Computed properties of MnZnSb2O7 (C2)

The starting structure is that of Mn2P2O7 (C2/m), with P replaced by Sb and half of the Mn replaced by Zn in one ordered arrangement.

Method
PBE: plane-wave DFT (VASP), gave the structure
HSEsol: hybrid DFT (VASP), at the PBE geometry
SevenNet-0: machine-learned potential, relaxed for itself
r2SCAN: meta-GGA DFT (VASP), relaxed for itself

Computing times, on virtual CPUs of a shared server
Method | k-points | One run
PBE (VASP) | 5×5×4 | 4.4 min on 2 CPUs
r2SCAN (VASP) | 5×5×4 | 3.3 min on 12 CPUs
HSEsol (VASP) | 3×3×3 | 7 min on 12 CPUs
SevenNet-0 | n/a | under 1 s on 1 CPU
One run is the wall time to compute the 11-atom cell from scratch, at fixed geometry with those k-points, plus any analysis of its bands, orbitals and charges, which differs between methods.

The formation energy's elemental references include antiferromagnetic fcc Mn. The spins were started parallel, and another order may lie lower.

Structure
{"space_group": "C2 (No. 5)", "abc_angstrom": [6.383, 9.667, 5.371], "angles": [90, 95.65, 90], "sites": [["O", "2a", 0, 0.9716, 0], ["O", "4c", 0.2313, 0.1722, 0.695], ["O", "4c", 0.2529, 0.3321, 0.3191], ["O", "4c", 0.419, 0.0111, 0.2149], ["Mn", "2b", 0, 0.7134, 0.5], ["Zn", "2b", 0, 0.2822, 0.5], ["Sb", "4c", 0.2306, 0.5009, 0.1263]]}

Mn has 6 O at 2.11 to 2.51 Å; Zn has 4 O at 2.02 to 2.03 Å; Sb has 5 O at 1.92 to 2.09 Å.

Properties
Property | PBE | HSEsol | SevenNet-0 | r2SCAN
Band gap (eV) | 0.00 | 1.57 | n/a | 0.44
Formation energy (eV/atom) | −1.312 | n/a | n/a | n/a
Spin moment per atom (μB) | 0.45 | 0.45 | n/a | 0.45
Volume per atom (Å³) | 14.99 | n/a | 14.99 | 14.25
Highest TO phonon at Γ (cm⁻¹) | 833 | n/a | 810 | n/a

It has no band gap in PBE.

Stability
At 0 K, PBE finds it unstable against strain.